Relaxed structures: GeSi2C2Sn

A uniaxial stress strained GeSi2C2Sn along [11-20]. Positive strain is tensile. Indices refer to the conventional cell of the ordered crystal (P3m1). The atoms and the rest of the lattice relaxed, so that the only stress is the imposed one.

GeSi2C2Sn (P3m1), -0.8% uniaxial strain along [11-20], relaxed in PBEsol:
{"group": "Cm", "cell": {"a": 6.051, "b": 3.456, "c": 17.575, "beta": 90.02}, "sites": [["C", "2a", 0.002, 0, 0.1347], ["C", "2a", 0.1655, 0.5, 0.8005], ["C", "2a", 0.1662, 0.5, 0.4387], ["C", "2a", 0.3347, 0, 0.2717], ["Ge", "2a", 0.3337, 0, 0.9646], ["Ge", "2a", 0.497, 0.5, 0.6313], ["Si", "2a", 0.0022, 0, 0.0262], ["Si", "2a", 0.1656, 0.5, 0.6924], ["Si", "2a", 0.3326, 0, 0.8299], ["Si", "2a", 0.3355, 0, 0.1657], ["Sn", "2a", 0.1667, 0.5, 0.3152], ["Sn", "2a", 0.4983, 0.5, 0.4829]]}

GeSi2C2Sn (P3m1), +0.8% uniaxial strain along [11-20], relaxed in PBEsol:
{"group": "Cm", "cell": {"a": 6.017, "b": 3.512, "c": 17.536, "beta": 90.01}, "sites": [["C", "2a", 0.0022, 0, 0.1347], ["C", "2a", 0.1681, 0.5, 0.272], ["C", "2a", 0.3321, 0, 0.8003], ["C", "2a", 0.3328, 0, 0.439], ["Ge", "2a", 0.1671, 0.5, 0.9648], ["Ge", "2a", 0.4967, 0.5, 0.6317], ["Si", "2a", 0.0024, 0, 0.026], ["Si", "2a", 0.166, 0.5, 0.8298], ["Si", "2a", 0.1689, 0.5, 0.1657], ["Si", "2a", 0.3324, 0, 0.6919], ["Sn", "2a", 0.3333, 0, 0.3151], ["Sn", "2a", 0.4981, 0.5, 0.4828]]}

GeSi2C2Sn (P3m1), +1.6% uniaxial strain along [11-20], relaxed in PBEsol:
{"group": "Cm", "cell": {"a": 6.001, "b": 3.54, "c": 17.515, "beta": 90.03}, "sites": [["C", "2a", 0.0042, 0, 0.1347], ["C", "2a", 0.1695, 0.5, 0.2721], ["C", "2a", 0.3311, 0, 0.8002], ["C", "2a", 0.3323, 0, 0.4391], ["Ge", "2a", 0.1675, 0.5, 0.9649], ["Ge", "2a", 0.4935, 0.5, 0.6319], ["Si", "2a", 0.0046, 0, 0.0259], ["Si", "2a", 0.1653, 0.5, 0.8297], ["Si", "2a", 0.171, 0.5, 0.1658], ["Si", "2a", 0.3313, 0, 0.6917], ["Sn", "2a", 0.3334, 0, 0.3151], ["Sn", "2a", 0.4964, 0.5, 0.4828]]}

GeSi2C2Sn (P3m1), +1.6% uniaxial strain along [11-20], other dimensions held, relaxed in PBEsol:
{"group": "Cm", "cell": {"a": 6.035, "b": 3.54, "c": 17.557, "beta": 90.0}, "sites": [["C", "2a", 0.0029, 0, 0.1346], ["C", "2a", 0.1686, 0.5, 0.2721], ["C", "2a", 0.3317, 0, 0.8001], ["C", "2a", 0.3324, 0, 0.4391], ["Ge", "2a", 0.1672, 0.5, 0.9651], ["Ge", "2a", 0.4957, 0.5, 0.632], ["Si", "2a", 0.0032, 0, 0.0258], ["Si", "2a", 0.1656, 0.5, 0.8298], ["Si", "2a", 0.1698, 0.5, 0.1658], ["Si", "2a", 0.3323, 0, 0.6916], ["Sn", "2a", 0.3332, 0, 0.3151], ["Sn", "2a", 0.4972, 0.5, 0.4827]]}
